Relaxed structures: InGa3Al2N6

In InGa3Al2N6, one N atom in 12 (site 2 of 4) was replaced by C or O. All runs used one cell of 24 atoms, in which the atoms and the lattice relaxed.

InGa3Al2N6 (Pmm2), relaxed in OFR2 (VASP):
{"group": "Pmm2", "cell": {"a": 3.201, "b": 9.683, "c": 4.522}, "sites": [["Al", "2h", 0.5, 0.3407, 0.5019], ["Ga", "1b", 0, 0.5, 0.0018], ["Ga", "2g", 0, 0.1779, 0.9996], ["In", "1c", 0.5, 0, 0.5043], ["N", "1a", 0, 0, 0.1979], ["N", "1d", 0.5, 0.5, 0.7467], ["N", "2g", 0, 0.338, 0.2681], ["N", "2h", 0.5, 0.1871, 0.7551]]}

InGa3Al2N6 (Pmm2), relaxed in PBEsol0 (our DFT code):
{"group": "Pmm2", "cell": {"a": 3.177, "b": 9.6, "c": 4.487}, "sites": [["Al", "2h", 0.5, 0.3404, 0.5021], ["Ga", "1b", 0, 0.5, 0.002], ["Ga", "2g", 0, 0.1775, 0.9995], ["In", "1c", 0.5, 0, 0.5037], ["N", "1a", 0, 0, 0.1997], ["N", "1d", 0.5, 0.5, 0.7475], ["N", "2g", 0, 0.3377, 0.267], ["N", "2h", 0.5, 0.1862, 0.7549]]}

C substituting for N (site 2 of 4) in InGa3Al2N6 (Pmm2), 1 in 12, spin-polarized, relaxed in r2SCAN (VASP):
24
Lattice="-3.2105 0.0115 -4.5353 3.2105 0.0115 -4.5353 0 -9.7342 0.0245" pbc="T T T"
Ga 0 -4.85 -9.052
N 0.007 -9.691 -8.157
N 0.001 -6.422 -7.84
N 0.006 -3.286 -7.83
Al -1.605 -6.403 -6.784
Al -1.605 -3.304 -6.781
Al 1.605 -3.346 -6.78
In -1.605 0.006 -6.789
In 1.605 -9.71 -6.74
N -1.605 -4.856 -5.679
N 1.605 -4.876 -5.67
N -1.605 -7.895 -5.644
N 1.605 -7.869 -5.638
N -1.605 -1.809 -5.646
C 1.605 -1.755 -5.622
Ga 0.001 -7.982 -4.532
Ga 0 -4.861 -4.516
Ga -3.189 -1.729 -4.518
Ga -0.021 -1.729 -4.518
N -0.007 -9.702 -3.622
N -0.001 -6.434 -3.305
N -0.006 -3.298 -3.295
Al -1.605 -6.416 -2.252
Ga -0.001 -7.994 0.004

C substituting for N (site 2 of 4) in InGa3Al2N6 (Pmm2), 1 in 12, spin-polarized, relaxed in PBEsol (our DFT code):
24
Lattice="-3.1972 0.0086 -4.5562 3.1972 0.0086 -4.5562 0 -9.7012 0.0183" pbc="T T T"
Ga 0.008 -1.71 -9.083
N 0.007 -9.659 -8.189
N -0.001 -6.407 -7.89
N 0.001 -3.282 -7.882
Al -1.599 -3.294 -6.814
Al 1.599 -3.33 -6.826
In -1.599 0.005 -6.814
In 1.599 0.008 -6.793
N -1.599 -7.877 -5.669
N 1.599 -7.856 -5.666
N 1.599 -4.863 -5.7
N -1.599 -4.843 -5.702
N -1.599 -1.795 -5.664
C 1.599 -1.763 -5.654
Ga 0.001 -7.961 -4.556
Ga 0.003 -4.846 -4.545
Ga 3.194 -4.846 -4.545
Ga -0.008 -1.718 -4.527
N -0.007 -9.667 -3.633
N 0.001 -6.415 -3.334
N -0.001 -3.29 -3.326
Al -1.599 -6.4 -2.274
Al 1.599 -6.394 -2.265
Ga -0.001 -7.969 0

C substituting for N (site 2 of 4) in InGa3Al2N6 (Pmm2), 1 in 12, spin-polarized, relaxed in OFR2 (VASP):
24
Lattice="-3.2001 0.0074 -4.5519 3.2001 0.0074 -4.5519 0 -9.7198 0.0156" pbc="T T T"
Ga 0.015 -1.719 -9.075
N 0.01 -9.681 -8.19
N 0 -6.42 -7.883
N 0.003 -3.293 -7.873
In 1.6 -9.707 -6.765
Al -1.6 -3.307 -6.81
Al 1.6 -3.339 -6.815
In -1.6 0.003 -6.81
N -1.6 -7.891 -5.668
N 1.6 -7.865 -5.661
N -1.6 -4.855 -5.701
N 1.6 -4.874 -5.697
N -1.6 -1.806 -5.662
C 1.6 -1.77 -5.645
Ga 0 -7.974 -4.554
Ga 0.002 -4.858 -4.544
Ga 3.198 -4.858 -4.544
Ga -0.015 -1.726 -4.523
N -0.01 -9.689 -3.638
N 0 -6.428 -3.331
N -0.003 -3.3 -3.321
Al -1.6 -6.408 -2.271
Al 1.6 -6.406 -2.266
Ga 0 -7.981 -0.002

C substituting for N (site 2 of 4) in InGa3Al2N6 (Pmm2), 1 in 12, spin-polarized, relaxed in PBEsol0 (our DFT code):
24
Lattice="-3.1826 0.0084 -4.5062 3.1826 0.0084 -4.5062 0 -9.6483 0.0177" pbc="T T T"
Ga -0.001 -4.815 -8.999
N 0.005 -9.613 -8.102
N 0.001 -6.374 -7.804
N 0.004 -3.26 -7.796
In 1.591 -9.618 -6.706
Al -1.591 -6.354 -6.745
Al -1.591 -3.276 -6.74
Al 1.591 -3.324 -6.74
In -1.591 0.005 -6.747
N -1.591 -7.842 -5.609
N 1.591 -7.814 -5.601
N -1.591 -4.817 -5.638
N 1.591 -4.841 -5.63
N -1.591 -1.783 -5.611
C 1.591 -1.734 -5.599
Ga 0 -7.92 -4.506
Ga 0.001 -4.823 -4.493
Ga -3.157 -1.708 -4.478
Ga -0.026 -1.708 -4.478
N -0.005 -9.621 -3.596
N -0.001 -6.383 -3.298
N -0.004 -3.268 -3.29
Al -1.591 -6.365 -2.242
Ga 0 -7.928 0

O substituting for N (site 2 of 4) in InGa3Al2N6 (Pmm2), 1 in 12, relaxed in r2SCAN (our DFT code):
24
Lattice="-3.1963 0.0079 -4.5229 3.1963 0.0079 -4.5229 0 -9.7708 0.0168" pbc="T T T"
N -0.015 0.011 -8.182
N 0.002 -6.44 -7.827
N 0.006 -3.281 -7.822
Al -1.598 -6.428 -6.771
Al 1.598 -6.412 -6.771
Al 1.598 -3.361 -6.772
Al -1.598 -3.329 -6.768
In -1.598 -9.752 -6.734
In 1.598 -9.715 -6.733
N -1.598 -4.872 -5.672
N 1.598 -4.867 -5.662
N -1.598 -7.908 -5.626
N 1.598 -7.862 -5.615
O 1.598 -1.978 -5.576
N -1.598 -1.842 -5.64
Ga 0.003 -8.013 -4.53
Ga -3.193 -4.886 -4.51
Ga -0.003 -4.886 -4.51
Ga -3.142 -1.723 -4.486
Ga -0.054 -1.723 -4.486
N 0.015 0.003 -3.659
N -0.002 -6.447 -3.304
N -0.006 -3.289 -3.3
Ga -0.003 -8.021 -0.007

O substituting for N (site 2 of 4) in InGa3Al2N6 (Pmm2), 1 in 12, relaxed in PBEsol (our DFT code):
24
Lattice="-3.2009 0.0067 -4.526 3.2009 0.0067 -4.526 0 -9.7569 0.0142" pbc="T T T"
N -0.013 0.01 -8.176
N 0.002 -6.435 -7.837
N 0.005 -3.279 -7.833
Al 1.6 -3.355 -6.782
Al -1.6 -3.324 -6.776
In -1.6 -9.74 -6.742
In 1.6 -9.705 -6.742
N -1.6 -4.868 -5.674
N 1.6 -4.862 -5.665
N -1.6 -7.906 -5.63
N 1.6 -7.865 -5.619
O 1.6 -1.955 -5.589
N -1.6 -1.833 -5.645
Ga 0.002 -8.007 -4.533
Ga -3.197 -4.88 -4.516
Ga -0.004 -4.88 -4.516
Ga -3.145 -1.718 -4.489
Ga -0.056 -1.718 -4.489
N 0.013 0.003 -3.65
N -0.002 -6.442 -3.311
N -0.005 -3.286 -3.307
Al -1.6 -6.414 -2.253
Al 1.6 -6.43 -2.253
Ga -0.002 -8.014 -0.007

O substituting for N (site 2 of 4) in InGa3Al2N6 (Pmm2), 1 in 12, relaxed in OFR2 (VASP):
24
Lattice="-3.201 0.0068 -4.5264 3.201 0.0068 -4.5264 0 -9.7687 0.0146" pbc="T T T"
N -0.014 0.01 -8.182
N 0.002 -6.441 -7.836
N 0.004 -3.284 -7.831
Al -1.6 -6.428 -6.779
Al 1.6 -3.359 -6.78
Al -1.6 -3.33 -6.775
In -1.6 -9.752 -6.741
In 1.6 -9.717 -6.741
N -1.6 -4.874 -5.675
N 1.6 -4.867 -5.666
N -1.6 -7.911 -5.631
N 1.6 -7.87 -5.619
O 1.6 -1.962 -5.586
N -1.6 -1.839 -5.644
Ga 0.002 -8.014 -4.534
Ga -3.197 -4.887 -4.517
Ga -0.003 -4.887 -4.517
Ga -3.146 -1.722 -4.489
Ga -0.055 -1.722 -4.489
N 0.014 0.003 -3.656
N -0.002 -6.448 -3.31
N -0.004 -3.291 -3.305
Al -1.6 -6.42 -2.253
Ga -0.002 -8.021 -0.008

O substituting for N (site 2 of 4) in InGa3Al2N6 (Pmm2), 1 in 12, relaxed in LDA (CP2K):
24
Lattice="-3.1788 0.0065 -4.4956 3.1788 0.0065 -4.4956 0 -9.7044 0.0139" pbc="T T T"
N -0.012 0.011 -8.126
N 0.002 -6.397 -7.779
N 0.005 -3.264 -7.775
In -1.589 -9.687 -6.696
In 1.589 -9.657 -6.687
Al -1.589 -6.385 -6.733
Al -1.589 -3.308 -6.73
Al 1.589 -3.344 -6.736
N -1.589 -7.855 -5.597
N 1.589 -7.809 -5.584
N -1.589 -4.841 -5.642
N 1.589 -4.838 -5.633
O 1.589 -1.963 -5.55
N -1.589 -1.83 -5.611
Ga 0.002 -7.959 -4.502
Ga -3.176 -4.853 -4.487
Ga -0.003 -4.853 -4.487
Ga -3.125 -1.712 -4.46
Ga -0.053 -1.712 -4.46
N 0.012 0.005 -3.631
N -0.002 -6.404 -3.283
N -0.005 -3.27 -3.28
Al -1.589 -6.377 -2.238
Ga -0.002 -7.966 -0.006
